Crystal record: Zn8S2Se3Te3 (Pm)

This crystal was derived from Cd8S2Se3Te3 (Pm; itself made from CdSe by substitution) by replacing Cd by Zn.

Method
The geometry is from PBE (VASP, 450 eV cutoff) under symmetry constraints. Single-point runs followed with LDA (Quantum ESPRESSO). Values from the machine-learned potential PET-MAD-S 1.6 follow a separate relaxation.

Computing times, on virtual CPUs of a shared server
Method | k-points | One run
PBE (VASP) | 3×6×2 | not given
LDA (Quantum ESPRESSO) | 3×6×2 | 2.8 min on 8 CPUs
PET-MAD-S 1.6 | n/a | under 1 s on 1 CPU
One run is the wall time to compute the 16-atom cell from scratch, at fixed geometry with those k-points, plus any analysis of its bands, orbitals and charges, which differs between methods.

Spin-orbit coupling is left out of the properties listed below, though the crystal holds Te. The formation energy's elemental references include the S8 molecule.

Structure
The crystal is monoclinic (Pm). Its primitive cell in POSCAR format:
Zn8S2Se3Te3
1.0
7.1372 0 -0.0018
0 4.1241 0
-0.0033 0 13.515
S Se Zn Te
2 3 8 3
Direct
0.3373 0 0.6839
0.6655 0 0.928
0.166 0.5 0.4479
0.6672 0 0.4476
0.8298 0.5 0.6901
0.1637 0.5 0.2632
0.335 0 0.5082
0.1786 0.5 0.733
0.358 0 0.9934
0.6681 0 0.2657
0.8315 0.5 0.5064
0.6557 0 0.7489
0.811 0.5 0.9856
0.3352 0 0.1896
0.168 0.5 0.9276
0.8293 0.5 0.1845

Stability
At 0 K, PET-MAD-S 1.6 finds no imaginary vibration in a supercell of 32 atoms.

Properties
Property | PBE | PET-MAD-S 1.6 | LDA
Band gap (eV) | 0.49 | n/a | 0.26
Formation energy (eV/atom) | −0.594 | −0.758 | n/a
Volume per atom (Å³) | 24.86 | 24.03 | n/a
Bulk modulus (GPa) | n/a | 58 | n/a

In PBE the gap is direct; the valence edge is mainly Te p. Local-orbital PBEsol in the program SIESTA disagrees on the band gap, giving 0.79 eV.